Relaxed structures: ZrTi3Ge3Si5

In ZrTi3Ge3Si5, one Ge atom in 9 (next to 2 Ge, 3 Si, 3 Ti and 2 Zr) was replaced by As or In. All runs used one cell of 36 atoms, in which the atoms and the lattice relaxed.

ZrTi3Ge3Si5 (P2), relaxed in r2SCAN:
{"group": "P2", "cell": {"a": 4.94, "b": 8.519, "c": 5.02, "beta": 119.46}, "sites": [["Ge", "1b", 0, 0.9028, 0.5], ["Ge", "1c", 0.5, 0.3424, 0], ["Ge", "1d", 0.5, 0.0968, 0.5], ["Si", "1a", 0, 0.1685, 0], ["Si", "1a", 0, 0.8269, 0], ["Si", "1b", 0, 0.5836, 0.5], ["Si", "1c", 0.5, 0.6585, 0], ["Si", "1d", 0.5, 0.4214, 0.5], ["Ti", "1a", 0, 0.5013, 0], ["Ti", "1b", 0, 0.2544, 0.5], ["Ti", "1d", 0.5, 0.7449, 0.5], ["Zr", "1c", 0.5, 0.9985, 0]]}

ZrTi3Ge3Si5 (P2), relaxed in PBEsol:
{"group": "P2", "cell": {"a": 4.91, "b": 8.436, "c": 5.002, "beta": 119.37}, "sites": [["Ge", "1b", 0, 0.9049, 0.5], ["Ge", "1c", 0.5, 0.341, 0], ["Ge", "1d", 0.5, 0.0949, 0.5], ["Si", "1a", 0, 0.169, 0], ["Si", "1a", 0, 0.8266, 0], ["Si", "1b", 0, 0.5825, 0.5], ["Si", "1c", 0.5, 0.6599, 0], ["Si", "1d", 0.5, 0.4222, 0.5], ["Ti", "1a", 0, 0.5011, 0], ["Ti", "1b", 0, 0.2539, 0.5], ["Ti", "1d", 0.5, 0.7455, 0.5], ["Zr", "1c", 0.5, 0.9985, 0]]}

ZrTi3Ge3Si5 (P2), relaxed in HSE06:
{"group": "P2", "cell": {"a": 4.931, "b": 8.494, "c": 4.999, "beta": 119.53}, "sites": [["Ge", "1b", 0, 0.9051, 0.5], ["Ge", "1c", 0.5, 0.3409, 0], ["Ge", "1d", 0.5, 0.0945, 0.5], ["Si", "1a", 0, 0.1703, 0], ["Si", "1a", 0, 0.8256, 0], ["Si", "1b", 0, 0.5824, 0.5], ["Si", "1c", 0.5, 0.6601, 0], ["Si", "1d", 0.5, 0.4223, 0.5], ["Ti", "1a", 0, 0.5012, 0], ["Ti", "1b", 0, 0.2541, 0.5], ["Ti", "1d", 0.5, 0.7452, 0.5], ["Zr", "1c", 0.5, 0.9985, 0]]}

As substituting for Ge (next to 2 Ge, 3 Si, 3 Ti and 2 Zr) in ZrTi3Ge3Si5 (P2), 1 in 9, relaxed in r2SCAN:
36
Lattice="0 8.5315 0 -7.4029 0 -4.3588 -7.41 0 4.3708" pbc="T T T"
Ge -6.136 0.862 -2.174
Ti -8.639 2.145 -2.175
Ti -3.7 2.181 -2.175
Si -11.109 3.556 -2.17
Si -6.169 3.556 -2.181
Si -8.639 4.911 -2.175
Si -3.702 4.936 -2.18
Ti -11.085 6.368 -2.172
Ti -6.193 6.368 -2.179
As -8.639 7.679 -2.175
Ge -3.706 7.718 -2.161
Zr -12.344 0.009 0.01
Zr -7.42 0.008 -0.019
Zr -2.456 0.008 0.027
Si -9.885 1.492 0.02
Si -4.938 1.481 0.004
Si -12.344 2.92 0.01
Si -7.411 2.914 0.003
Si -2.465 2.914 0.005
Ti -9.876 4.262 0.01
Ti -4.938 4.254 0.004
Ge -12.344 5.607 0.01
Ge -7.401 5.589 0.017
Ge -2.474 5.589 -0.009
Si -9.9 7.082 0.037
Si -4.938 7.086 0.004
Ge -8.643 0.828 2.189
Ge -3.739 0.862 2.182
Ti -6.175 2.181 2.183
Si -8.643 3.549 2.189
Si -6.173 4.936 2.188
Ti -8.643 6.362 2.189
Ge -6.169 7.718 2.169
Si -7.385 7.082 4.342
Si -7.4 1.492 4.359
Ti -7.41 4.262 4.368

As substituting for Ge (next to 2 Ge, 3 Si, 3 Ti and 2 Zr) in ZrTi3Ge3Si5 (P2), 1 in 9, relaxed in PBEsol:
36
Lattice="0 8.4417 0 -7.3564 0 -4.3485 -7.3635 0 4.3605" pbc="T T T"
Ge -6.099 0.833 -2.171
Ti -8.585 2.114 -2.17
Ti -3.677 2.153 -2.17
Si -11.04 3.529 -2.165
Si -6.13 3.529 -2.176
Si -8.585 4.852 -2.17
Si -3.679 4.878 -2.174
Ti -11.015 6.308 -2.167
Ti -6.154 6.308 -2.173
As -8.585 7.617 -2.17
Ge -3.683 7.65 -2.157
Zr -12.267 0.007 0.01
Zr -7.372 0.008 -0.019
Zr -2.441 0.008 0.027
Si -9.823 1.476 0.02
Si -4.907 1.468 0.004
Si -12.267 2.877 0.01
Si -7.364 2.872 0.002
Si -2.449 2.872 0.006
Ti -9.814 4.218 0.01
Ti -4.907 4.21 0.004
Ge -7.356 5.544 0.015
Ge -2.457 5.544 -0.007
Ge -12.267 5.559 0.01
Si -9.835 7.007 0.035
Si -4.907 7.008 0.004
Ge -8.588 0.802 2.184
Ge -3.714 0.833 2.179
Ti -6.136 2.153 2.178
Si -8.588 3.521 2.184
Si -6.135 4.878 2.182
Ti -8.588 6.299 2.184
Ge -6.131 7.65 2.165
Si -7.354 1.476 4.349
Si -7.342 7.007 4.334
Ti -7.363 4.218 4.358

As substituting for Ge (next to 2 Ge, 3 Si, 3 Ti and 2 Zr) in ZrTi3Ge3Si5 (P2), 1 in 9, relaxed in HSE06:
36
Lattice="0 8.5074 0 -7.3907 0 -4.3342 -7.3978 0 4.3461" pbc="T T T"
Ge -6.126 0.839 -2.163
Ti -8.625 2.133 -2.163
Ti -3.694 2.172 -2.163
Si -11.092 3.558 -2.157
Si -6.158 3.558 -2.169
Si -8.625 4.892 -2.163
Ti -11.066 6.356 -2.16
Ti -6.183 6.356 -2.166
As -8.625 7.676 -2.163
Ge -3.699 7.716 -2.149
Zr -12.324 0.007 0.01
Zr -7.408 0.008 -0.021
Zr -2.451 0.008 0.029
Si -9.869 1.497 0.019
Si -4.929 1.489 0.004
Si -12.324 2.895 0.01
Si -7.399 2.891 0.002
Si -2.46 2.891 0.006
Ti -4.929 4.244 0.004
Ti -9.859 4.251 0.01
Ge -12.324 5.602 0.01
Ge -7.39 5.588 0.016
Ge -2.469 5.588 -0.008
Si -9.882 7.048 0.034
Si -4.929 7.051 0.004
Ge -8.628 0.81 2.177
Ge -3.733 0.839 2.171
Ti -6.165 2.172 2.171
Si -8.628 3.551 2.177
Si -11.092 4.913 2.179
Si -6.165 4.913 2.175
Ti -8.628 6.346 2.177
Ge -6.16 7.716 2.157
Si -7.388 1.497 4.335
Ti -7.398 4.251 4.344
Si -7.375 7.048 4.32

In substituting for Ge (next to 2 Ge, 3 Si, 3 Ti and 2 Zr) in ZrTi3Ge3Si5 (P2), 1 in 9, relaxed in r2SCAN:
36
Lattice="0 8.5587 0 -7.4443 0 -4.3968 -7.4456 0 4.399" pbc="T T T"
Si -7.463 1.466 -4.379
Ti -7.443 4.256 -4.389
Ge -11.14 0.824 -2.206
Ge -6.231 0.824 -2.189
Ti -8.685 2.238 -2.198
Si -6.196 3.554 -2.19
Si -8.685 4.904 -2.198
Ti -6.155 6.34 -2.2
In -8.685 7.742 -2.198
Zr -2.528 0.054 -0.073
Zr -12.408 0.029 0.002
Si -9.908 1.466 -0.017
Si -4.963 1.508 0.001
Si -12.408 2.921 0.002
Si -7.438 2.94 0.007
Si -2.488 2.94 -0.005
Ti -9.928 4.256 -0.006
Ti -4.963 4.287 0.001
Ge -12.408 5.615 0.002
Ge -7.46 5.667 -0.015
Ge -2.466 5.667 0.016
Si -4.963 7.11 0.001
Zr -7.398 0.054 0.074
Si -9.959 7.097 0.053
Ge -8.686 0.839 2.2
Ti -11.167 2.174 2.195
Ti -6.205 2.174 2.206
Si -8.686 3.57 2.2
Si -3.731 3.554 2.192
Si -11.158 4.946 2.205
Si -6.214 4.946 2.196
Ti -3.772 6.34 2.202
Ti -8.686 6.375 2.2
Ge -11.19 7.722 2.186
Ge -6.183 7.722 2.215
Si -7.413 7.097 4.347

In substituting for Ge (next to 2 Ge, 3 Si, 3 Ti and 2 Zr) in ZrTi3Ge3Si5 (P2), 1 in 9, relaxed in PBEsol:
36
Lattice="0 8.4749 0 -7.3972 0 -4.383 -7.3989 0 4.3859" pbc="T T T"
Si -7.414 1.456 -4.367
Ti -7.396 4.217 -4.377
Ge -11.076 0.8 -2.2
Ge -6.186 0.8 -2.182
Ti -8.631 2.209 -2.191
Si -6.157 3.53 -2.185
Si -8.631 4.855 -2.191
Ti -6.117 6.285 -2.194
In -8.631 7.67 -2.191
Zr -2.51 0.051 -0.068
Zr -12.33 0.027 0.002
Si -9.848 1.456 -0.014
Si -4.932 1.494 0.001
Si -12.33 2.878 0.002
Si -7.392 2.898 0.006
Si -2.472 2.898 -0.004
Ti -9.865 4.217 -0.004
Ti -4.932 4.245 0.001
Ge -12.33 5.573 0.002
Ge -7.41 5.62 -0.012
Ge -2.454 5.62 0.014
Si -4.932 7.041 0.001
Zr -7.354 0.051 0.07
Si -9.894 7.025 0.051
Ge -8.631 0.812 2.194
Ti -11.097 2.149 2.189
Ti -6.166 2.149 2.199
Si -8.631 3.546 2.194
Si -3.707 3.53 2.187
Si -11.089 4.89 2.199
Si -6.174 4.89 2.189
Ti -8.631 6.32 2.194
Ti -3.747 6.285 2.196
Ge -11.118 7.662 2.181
Ge -6.145 7.662 2.207
Si -7.369 7.025 4.337

In substituting for Ge (next to 2 Ge, 3 Si, 3 Ti and 2 Zr) in ZrTi3Ge3Si5 (P2), 1 in 9, relaxed in HSE06:
36
Lattice="0 8.5361 0 -7.4333 0 -4.371 -7.4364 0 4.3763" pbc="T T T"
Si -7.452 1.475 -4.354
Ti -7.433 4.247 -4.363
Ge -11.125 0.805 -2.19
Ge -6.221 0.805 -2.177
Ti -8.673 2.235 -2.184
Si -6.189 3.557 -2.176
Si -8.673 4.89 -2.184
Ti -6.147 6.324 -2.187
In -8.673 7.729 -2.184
Ge -3.741 7.724 -2.199
Zr -2.526 0.057 -0.07
Zr -12.391 0.031 0.004
Si -9.894 1.475 -0.014
Si -4.957 1.516 0.002
Si -12.391 2.899 0.004
Si -7.43 2.916 0.009
Si -2.483 2.916 -0.006
Ti -9.914 4.247 -0.005
Ti -4.957 4.28 0.002
Ge -12.391 5.615 0.004
Ge -7.449 5.665 -0.011
Ge -2.465 5.665 0.014
Si -4.957 7.079 0.002
Zr -7.387 0.057 0.074
Si -9.948 7.062 0.055
Ge -8.675 0.807 2.19
Ti -11.152 2.162 2.186
Ti -6.197 2.162 2.193
Si -8.675 3.573 2.19
Si -3.724 3.557 2.18
Si -11.146 4.921 2.194
Si -6.203 4.921 2.186
Ti -3.766 6.324 2.19
Ti -8.675 6.362 2.19
Ge -6.172 7.724 2.203
Si -7.402 7.062 4.325
